Relaxed structures: HfTaNbN3

In HfTaNbN3 at 16 GPa, every Ta atom was replaced by V, Mo or W. Each began in the structure of HfTaNbN3, and the atoms and the lattice relaxed at 16 GPa within its symmetry.

HfVNbN3 (Imm2), at 16 GPa, relaxed in PBEsol (VASP):
{"group": "Imm2", "cell": {"a": 3.006, "b": 4.264, "c": 9.143}, "sites": [["Hf", "2b", 0, 0.5, 0.0013], ["N", "2a", 0, 0, 0.3396], ["N", "2a", 0, 0, 0.6711], ["N", "2a", 0, 0, 0.993], ["Nb", "2b", 0, 0.5, 0.6752], ["V", "2b", 0, 0.5, 0.3198]]}

HfMoNbN3 (Imm2), at 16 GPa, relaxed in PBEsol (VASP):
{"group": "Imm2", "cell": {"a": 3.025, "b": 4.31, "c": 9.371}, "sites": [["Hf", "2b", 0, 0.5, 0.9978], ["Mo", "2b", 0, 0.5, 0.3179], ["N", "2a", 0, 0, 0.0022], ["N", "2a", 0, 0, 0.3421], ["N", "2a", 0, 0, 0.6603], ["Nb", "2b", 0, 0.5, 0.6797]]}

HfWNbN3 (Imm2), at 16 GPa, relaxed in PBEsol (VASP):
{"group": "Imm2", "cell": {"a": 3.019, "b": 4.322, "c": 9.362}, "sites": [["Hf", "2b", 0, 0.5, 0.0005], ["N", "2a", 0, 0, 0.3414], ["N", "2a", 0, 0, 0.6626], ["N", "2a", 0, 0, 0.9963], ["Nb", "2b", 0, 0.5, 0.6778], ["W", "2b", 0, 0.5, 0.3213]]}
